Relaxed structures: CaMn2PAs

In CaMn2PAs, one Ca atom in 6 was replaced by Sr or Cd. All runs used one cell of 30 atoms, in which the atoms and the lattice relaxed.

CaMn2PAs (P3m1), spin-polarized, relaxed in r2SCAN (doubtful):
{"group": "P3m1", "cell": {"a": 4.208, "c": 6.994}, "sites": [["As", "1c", "2/3", "1/3", 0.2531], ["Ca", "1b", "1/3", "2/3", 0.9939], ["Mn", "1a", 0, 0, 0.3742], ["Mn", "1c", "2/3", "1/3", 0.6386], ["P", "1a", 0, 0, 0.7402]]}

Sr substituting for Ca in CaMn2PAs (P3m1), 1 in 6, spin-polarized, relaxed in LDA:
{"group": "P31m", "cell": {"a": 6.5, "c": 13.597}, "sites": [["As", "3c", 0, 0.3317, 0.6354], ["As", "3c", 0, 0.3439, 0.1407], ["Ca", "1a", 0, 0, 0.495], ["Ca", "2b", "1/3", "2/3", 0.4949], ["Ca", "2b", "1/3", "2/3", 0.9936], ["Mn", "3c", 0, 0.3302, 0.8079], ["Mn", "3c", 0, 0.3365, 0.3133], ["Mn", "3c", 0, 0.6648, 0.6955], ["Mn", "3c", 0, 0.6752, 0.201], ["P", "3c", 0, 0.6615, 0.8555], ["P", "3c", 0, 0.6692, 0.361], ["Sr", "1a", 0, 0, 0.9971]]}

Sr substituting for Ca in CaMn2PAs (P3m1), 1 in 6, spin-polarized, relaxed in r2SCAN (doubtful):
{"group": "P31m", "cell": {"a": 7.309, "c": 14.08}, "sites": [["As", "3c", 0, 0.3332, 0.6255], ["As", "3c", 0, 0.3385, 0.1304], ["Ca", "1a", 0, 0, 0.4967], ["Ca", "2b", "1/3", "2/3", 0.497], ["Ca", "2b", "1/3", "2/3", 0.9966], ["Mn", "3c", 0, 0.3325, 0.8159], ["Mn", "3c", 0, 0.3348, 0.3207], ["Mn", "3c", 0, 0.6662, 0.6856], ["Mn", "3c", 0, 0.669, 0.19], ["P", "3c", 0, 0.6623, 0.8668], ["P", "3c", 0, 0.6674, 0.3713], ["Sr", "1a", 0, 0, 0.9974]]}

Cd substituting for Ca in CaMn2PAs (P3m1), 1 in 6, spin-polarized, relaxed in LDA:
{"group": "P31m", "cell": {"a": 6.439, "c": 13.481}, "sites": [["As", "3c", 0, 0.3071, 0.1364], ["As", "3c", 0, 0.3138, 0.6406], ["Ca", "1a", 0, 0, 0.4904], ["Ca", "2b", "1/3", "2/3", 0.4994], ["Ca", "2b", "1/3", "2/3", 0.9986], ["Cd", "1a", 0, 0, 0.9666], ["Mn", "3c", 0, 0.3099, 0.8142], ["Mn", "3c", 0, 0.3224, 0.3109], ["Mn", "3c", 0, 0.6453, 0.1995], ["Mn", "3c", 0, 0.6468, 0.6973], ["P", "3c", 0, 0.6423, 0.856], ["P", "3c", 0, 0.657, 0.3608]]}

Cd substituting for Ca in CaMn2PAs (P3m1), 1 in 6, spin-polarized, relaxed in r2SCAN (doubtful):
{"group": "P31m", "cell": {"a": 7.234, "c": 13.913}, "sites": [["As", "3c", 0, 0.3303, 0.1249], ["As", "3c", 0, 0.3325, 0.6296], ["Ca", "1a", 0, 0, 0.4984], ["Ca", "2b", "1/3", "2/3", 0.499], ["Ca", "2b", "1/3", "2/3", 0.9939], ["Cd", "1a", 0, 0, 0.9913], ["Mn", "3c", 0, 0.2799, 0.8273], ["Mn", "3c", 0, 0.3324, 0.3182], ["Mn", "3c", 0, 0.6629, 0.6893], ["Mn", "3c", 0, 0.6659, 0.1857], ["P", "3c", 0, 0.6282, 0.8635], ["P", "3c", 0, 0.6658, 0.3696]]}
